Relaxed structures: MoRu3

A uniaxial stress strained MoRu3 along [0001]. Positive strain is tensile. The atoms and the rest of the lattice relaxed, so that the only stress is the imposed one.

MoRu3 (P3m1), relaxed in r2SCAN (VASP):
{"group": "P3m1", "cell": {"a": 2.727, "c": 34.996}, "sites": [["Mo", "1a", 0, 0, 0.2146], ["Mo", "1a", 0, 0, 0.3423], ["Mo", "1a", 0, 0, 0.9659], ["Mo", "1c", "2/3", "1/3", 0.4133], ["Ru", "1a", 0, 0, 0.0903], ["Ru", "1a", 0, 0, 0.4759], ["Ru", "1a", 0, 0, 0.598], ["Ru", "1a", 0, 0, 0.7197], ["Ru", "1a", 0, 0, 0.8411], ["Ru", "1c", "2/3", "1/3", 0.0295], ["Ru", "1c", "2/3", "1/3", 0.1514], ["Ru", "1c", "2/3", "1/3", 0.2792], ["Ru", "1c", "2/3", "1/3", 0.5376], ["Ru", "1c", "2/3", "1/3", 0.6586], ["Ru", "1c", "2/3", "1/3", 0.7806], ["Ru", "1c", "2/3", "1/3", 0.9021]]}

MoRu3 (P3m1), relaxed in PBE (VASP):
{"group": "P3m1", "cell": {"a": 2.741, "c": 35.144}, "sites": [["Mo", "1a", 0, 0, 0.2148], ["Mo", "1a", 0, 0, 0.3423], ["Mo", "1a", 0, 0, 0.966], ["Mo", "1c", "2/3", "1/3", 0.413], ["Ru", "1a", 0, 0, 0.0905], ["Ru", "1a", 0, 0, 0.4755], ["Ru", "1a", 0, 0, 0.5978], ["Ru", "1a", 0, 0, 0.7197], ["Ru", "1a", 0, 0, 0.8412], ["Ru", "1c", "2/3", "1/3", 0.0295], ["Ru", "1c", "2/3", "1/3", 0.1517], ["Ru", "1c", "2/3", "1/3", 0.2793], ["Ru", "1c", "2/3", "1/3", 0.5372], ["Ru", "1c", "2/3", "1/3", 0.6585], ["Ru", "1c", "2/3", "1/3", 0.7806], ["Ru", "1c", "2/3", "1/3", 0.9023]]}

MoRu3 (P3m1), +1% uniaxial strain along [0001], relaxed in r2SCAN (VASP):
{"group": "P3m1", "cell": {"a": 2.721, "c": 35.347}, "sites": [["Mo", "1a", 0, 0, 0.2144], ["Mo", "1a", 0, 0, 0.3422], ["Mo", "1a", 0, 0, 0.9658], ["Mo", "1c", "2/3", "1/3", 0.4136], ["Ru", "1a", 0, 0, 0.0902], ["Ru", "1a", 0, 0, 0.4762], ["Ru", "1a", 0, 0, 0.5981], ["Ru", "1a", 0, 0, 0.7198], ["Ru", "1a", 0, 0, 0.841], ["Ru", "1c", "2/3", "1/3", 0.0295], ["Ru", "1c", "2/3", "1/3", 0.1512], ["Ru", "1c", "2/3", "1/3", 0.2791], ["Ru", "1c", "2/3", "1/3", 0.5378], ["Ru", "1c", "2/3", "1/3", 0.6587], ["Ru", "1c", "2/3", "1/3", 0.7806], ["Ru", "1c", "2/3", "1/3", 0.9019]]}

MoRu3 (P3m1), +1% uniaxial strain along [0001], relaxed in PBE (VASP):
{"group": "P3m1", "cell": {"a": 2.735, "c": 35.495}, "sites": [["Mo", "1a", 0, 0, 0.2146], ["Mo", "1a", 0, 0, 0.3423], ["Mo", "1a", 0, 0, 0.9659], ["Mo", "1c", "2/3", "1/3", 0.4133], ["Ru", "1a", 0, 0, 0.0904], ["Ru", "1a", 0, 0, 0.4758], ["Ru", "1a", 0, 0, 0.5979], ["Ru", "1a", 0, 0, 0.7197], ["Ru", "1a", 0, 0, 0.8411], ["Ru", "1c", "2/3", "1/3", 0.0295], ["Ru", "1c", "2/3", "1/3", 0.1515], ["Ru", "1c", "2/3", "1/3", 0.2792], ["Ru", "1c", "2/3", "1/3", 0.5374], ["Ru", "1c", "2/3", "1/3", 0.6586], ["Ru", "1c", "2/3", "1/3", 0.7806], ["Ru", "1c", "2/3", "1/3", 0.9022]]}

MoRu3 (P3m1), +2% uniaxial strain along [0001], relaxed in r2SCAN (VASP):
{"group": "P3m1", "cell": {"a": 2.716, "c": 35.697}, "sites": [["Mo", "1a", 0, 0, 0.2144], ["Mo", "1a", 0, 0, 0.3421], ["Mo", "1a", 0, 0, 0.9657], ["Mo", "1c", "2/3", "1/3", 0.4138], ["Ru", "1a", 0, 0, 0.0901], ["Ru", "1a", 0, 0, 0.4765], ["Ru", "1a", 0, 0, 0.5982], ["Ru", "1a", 0, 0, 0.7198], ["Ru", "1a", 0, 0, 0.8409], ["Ru", "1c", "2/3", "1/3", 0.0295], ["Ru", "1c", "2/3", "1/3", 0.1509], ["Ru", "1c", "2/3", "1/3", 0.279], ["Ru", "1c", "2/3", "1/3", 0.538], ["Ru", "1c", "2/3", "1/3", 0.6589], ["Ru", "1c", "2/3", "1/3", 0.7806], ["Ru", "1c", "2/3", "1/3", 0.9017]]}

MoRu3 (P3m1), +2% uniaxial strain along [0001], relaxed in PBE (VASP):
{"group": "P3m1", "cell": {"a": 2.729, "c": 35.846}, "sites": [["Mo", "1a", 0, 0, 0.2145], ["Mo", "1a", 0, 0, 0.3422], ["Mo", "1a", 0, 0, 0.9658], ["Mo", "1c", "2/3", "1/3", 0.4135], ["Ru", "1a", 0, 0, 0.0903], ["Ru", "1a", 0, 0, 0.4761], ["Ru", "1a", 0, 0, 0.598], ["Ru", "1a", 0, 0, 0.7197], ["Ru", "1a", 0, 0, 0.8411], ["Ru", "1c", "2/3", "1/3", 0.0295], ["Ru", "1c", "2/3", "1/3", 0.1512], ["Ru", "1c", "2/3", "1/3", 0.2791], ["Ru", "1c", "2/3", "1/3", 0.5376], ["Ru", "1c", "2/3", "1/3", 0.6587], ["Ru", "1c", "2/3", "1/3", 0.7806], ["Ru", "1c", "2/3", "1/3", 0.902]]}

MoRu3 (P3m1), +3% uniaxial strain along [0001], relaxed in r2SCAN (VASP):
{"group": "P3m1", "cell": {"a": 2.71, "c": 36.047}, "sites": [["Mo", "1a", 0, 0, 0.2143], ["Mo", "1a", 0, 0, 0.342], ["Mo", "1a", 0, 0, 0.9655], ["Mo", "1c", "2/3", "1/3", 0.414], ["Ru", "1a", 0, 0, 0.09], ["Ru", "1a", 0, 0, 0.4769], ["Ru", "1a", 0, 0, 0.5983], ["Ru", "1a", 0, 0, 0.7197], ["Ru", "1a", 0, 0, 0.8408], ["Ru", "1c", "2/3", "1/3", 0.0295], ["Ru", "1c", "2/3", "1/3", 0.1506], ["Ru", "1c", "2/3", "1/3", 0.2789], ["Ru", "1c", "2/3", "1/3", 0.5382], ["Ru", "1c", "2/3", "1/3", 0.659], ["Ru", "1c", "2/3", "1/3", 0.7805], ["Ru", "1c", "2/3", "1/3", 0.9014]]}

MoRu3 (P3m1), +3% uniaxial strain along [0001], relaxed in PBE (VASP):
{"group": "P3m1", "cell": {"a": 2.723, "c": 36.198}, "sites": [["Mo", "1a", 0, 0, 0.2145], ["Mo", "1a", 0, 0, 0.3421], ["Mo", "1a", 0, 0, 0.9657], ["Mo", "1c", "2/3", "1/3", 0.4137], ["Ru", "1a", 0, 0, 0.0902], ["Ru", "1a", 0, 0, 0.4764], ["Ru", "1a", 0, 0, 0.5981], ["Ru", "1a", 0, 0, 0.7197], ["Ru", "1a", 0, 0, 0.841], ["Ru", "1c", "2/3", "1/3", 0.0296], ["Ru", "1c", "2/3", "1/3", 0.1509], ["Ru", "1c", "2/3", "1/3", 0.279], ["Ru", "1c", "2/3", "1/3", 0.5379], ["Ru", "1c", "2/3", "1/3", 0.6589], ["Ru", "1c", "2/3", "1/3", 0.7806], ["Ru", "1c", "2/3", "1/3", 0.9018]]}

MoRu3 (P3m1), +3% uniaxial strain along [0001], other dimensions held, relaxed in r2SCAN (VASP):
{"group": "P3m1", "cell": {"a": 2.727, "c": 36.047}, "sites": [["Mo", "1a", 0, 0, 0.2141], ["Mo", "1a", 0, 0, 0.3419], ["Mo", "1a", 0, 0, 0.9655], ["Mo", "1c", "2/3", "1/3", 0.4142], ["Ru", "1a", 0, 0, 0.09], ["Ru", "1a", 0, 0, 0.4769], ["Ru", "1a", 0, 0, 0.5984], ["Ru", "1a", 0, 0, 0.7198], ["Ru", "1a", 0, 0, 0.8408], ["Ru", "1c", "2/3", "1/3", 0.0295], ["Ru", "1c", "2/3", "1/3", 0.1506], ["Ru", "1c", "2/3", "1/3", 0.279], ["Ru", "1c", "2/3", "1/3", 0.5383], ["Ru", "1c", "2/3", "1/3", 0.659], ["Ru", "1c", "2/3", "1/3", 0.7806], ["Ru", "1c", "2/3", "1/3", 0.9015]]}

MoRu3 (P3m1), +3% uniaxial strain along [0001], other dimensions held, relaxed in PBE (VASP):
{"group": "P3m1", "cell": {"a": 2.741, "c": 36.198}, "sites": [["Mo", "1a", 0, 0, 0.2143], ["Mo", "1a", 0, 0, 0.342], ["Mo", "1a", 0, 0, 0.9657], ["Mo", "1c", "2/3", "1/3", 0.4138], ["Ru", "1a", 0, 0, 0.0901], ["Ru", "1a", 0, 0, 0.4764], ["Ru", "1a", 0, 0, 0.5982], ["Ru", "1a", 0, 0, 0.7198], ["Ru", "1a", 0, 0, 0.841], ["Ru", "1c", "2/3", "1/3", 0.0295], ["Ru", "1c", "2/3", "1/3", 0.151], ["Ru", "1c", "2/3", "1/3", 0.279], ["Ru", "1c", "2/3", "1/3", 0.5379], ["Ru", "1c", "2/3", "1/3", 0.6589], ["Ru", "1c", "2/3", "1/3", 0.7806], ["Ru", "1c", "2/3", "1/3", 0.9018]]}
